Computed properties of RuPd2NiGe4 (Pm)

This crystal was derived from CoPd2NiGe4 (Pm; itself made from NiGe by substitution) by replacing Co by Ru.

GPAW relaxed the cell in PBEsol, with GPAW's PBE PAW data sets, plane waves to 650 eV, Gaussian smearing of 0.1 eV. A copy was also relaxed with the machine-learned potential MACE-MPA-0.

Computing times, on virtual CPUs of a shared server
Method | k-points | One run
PBEsol (GPAW) | 7×11×6 | 2.3 min on 8 CPUs
r2SCAN+rVV10 (VASP) | 7×11×6 | not given
MACE-MPA-0 | n/a | under 1 s on 1 CPU
One run is the wall time to compute the 8-atom cell from scratch, at fixed geometry with those k-points, plus any analysis of its bands, orbitals and charges, which differs between methods.

The density of states is a broadened average over interpolated bands, and can be 20% or more from the value at the Fermi level itself. The properties listed below are for a state with no moment on Ni.

{"space_group": "Pm (No. 6)", "abc_angstrom": [5.737, 3.252, 6.343], "angles": [90, 90.35, 90], "sites": [["Ru", "1b", 0.4991, 0.5, 0.3087], ["Ni", "1a", 0.0018, 0, 0.8016], ["Ge", "1a", 0.6847, 0, 0.062], ["Ge", "1b", 0.3047, 0.5, 0.9331], ["Ge", "1a", 0.1927, 0, 0.4362], ["Ge", "1b", 0.8186, 0.5, 0.5729], ["Pd", "1a", 0.505, 0, 0.6982], ["Pd", "1b", 0.9933, 0.5, 0.1872]]}

Method | Formation energy (eV/atom) | Volume per atom (Å³) | Bulk modulus (GPa) | Density of states at E_F (states/eV per atom)
PBEsol | −0.411 | 14.79 | n/a | 0.31
MACE-MPA-0 | −0.346 | 15.47 | 123 | n/a

It has no band gap in PBEsol.

At 0 K, MACE-MPA-0 finds no imaginary vibration in a supercell of 16 atoms.